Relaxed structures: CsYS2

In CsYS2, every Y atom was replaced by Gd, Dy or Lu. Each began in the structure of CsYS2, and the atoms and the lattice relaxed within its symmetry.

CsYS2 (P63/mmc), relaxed in AM05 (VASP):
{"group": "P6_3/mmc", "cell": {"a": 4.058, "c": 15.92}, "sites": [["Cs", "2c", "1/3", "2/3", 0.25], ["S", "4f", "1/3", "2/3", 0.5912], ["Y", "2a", 0, 0, 0]]}

CsYS2 (P63/mmc), relaxed in MS-B86bl (VASP):
{"group": "P6_3/mmc", "cell": {"a": 4.132, "c": 16.247}, "sites": [["Cs", "2c", "1/3", "2/3", 0.25], ["S", "4f", "1/3", "2/3", 0.59], ["Y", "2a", 0, 0, 0]]}

CsYS2 (P63/mmc), relaxed in WC (SIESTA):
{"group": "P6_3/mmc", "cell": {"a": 4.043, "c": 15.804}, "sites": [["Cs", "2c", "1/3", "2/3", 0.25], ["S", "4f", "1/3", "2/3", 0.5925], ["Y", "2a", 0, 0, 0]]}

CsGdS2 (P63/mmc), spin-polarized, relaxed in MS-B86bl (VASP):
{"group": "P6_3/mmc", "cell": {"a": 4.173, "c": 16.256}, "sites": [["Cs", "2c", "1/3", "2/3", 0.25], ["Gd", "2a", 0, 0, 0], ["S", "4f", "1/3", "2/3", 0.5903]]}

CsDyS2 (P63/mmc), spin-polarized, relaxed in PBEsol (our DFT code):
{"group": "P6_3/mmc", "cell": {"a": 4.034, "c": 15.804}, "sites": [["Cs", "2c", "1/3", "2/3", 0.25], ["Dy", "2a", 0, 0, 0], ["S", "4f", "1/3", "2/3", 0.5915]]}

CsDyS2 (P63/mmc), spin-polarized, relaxed in r2SCAN (our DFT code):
{"group": "P6_3/mmc", "cell": {"a": 4.079, "c": 16.129}, "sites": [["Cs", "2c", "1/3", "2/3", 0.25], ["Dy", "2a", 0, 0, 0], ["S", "4f", "1/3", "2/3", 0.591]]}

CsDyS2 (P63/mmc), spin-polarized, relaxed in MS-B86bl (VASP):
{"group": "P6_3/mmc", "cell": {"a": 4.125, "c": 16.325}, "sites": [["Cs", "2c", "1/3", "2/3", 0.25], ["Dy", "2a", 0, 0, 0], ["S", "4f", "1/3", "2/3", 0.5902]]}

CsDyS2 (P63/mmc), spin-polarized, relaxed in HSE06 (our DFT code):
{"group": "P6_3/mmc", "cell": {"a": 4.081, "c": 16.107}, "sites": [["Cs", "2c", "1/3", "2/3", 0.25], ["Dy", "2a", 0, 0, 0], ["S", "4f", "1/3", "2/3", 0.5913]]}

CsLuS2 (P63/mmc), relaxed in PBEsol (our DFT code):
{"group": "P6_3/mmc", "cell": {"a": 3.949, "c": 15.782}, "sites": [["Cs", "2c", "1/3", "2/3", 0.25], ["Lu", "2a", 0, 0, 0], ["S", "4f", "1/3", "2/3", 0.5907]]}

CsLuS2 (P63/mmc), relaxed in AM05 (VASP):
{"group": "P6_3/mmc", "cell": {"a": 3.976, "c": 15.881}, "sites": [["Cs", "2c", "1/3", "2/3", 0.25], ["Lu", "2a", 0, 0, 0], ["S", "4f", "1/3", "2/3", 0.5899]]}

CsLuS2 (P63/mmc), relaxed in MS-B86bl (VASP):
{"group": "P6_3/mmc", "cell": {"a": 4.035, "c": 16.156}, "sites": [["Cs", "2c", "1/3", "2/3", 0.25], ["Lu", "2a", 0, 0, 0], ["S", "4f", "1/3", "2/3", 0.5885]]}

CsLuS2 (P63/mmc), relaxed in HSE06 (our DFT code):
{"group": "P6_3/mmc", "cell": {"a": 4.017, "c": 16.0}, "sites": [["Cs", "2c", "1/3", "2/3", 0.25], ["Lu", "2a", 0, 0, 0], ["S", "4f", "1/3", "2/3", 0.5898]]}

CsLuS2 (P63/mmc), relaxed in WC (SIESTA):
{"group": "P6_3/mmc", "cell": {"a": 3.96, "c": 15.765}, "sites": [["Cs", "2c", "1/3", "2/3", 0.25], ["Lu", "2a", 0, 0, 0], ["S", "4f", "1/3", "2/3", 0.5912]]}
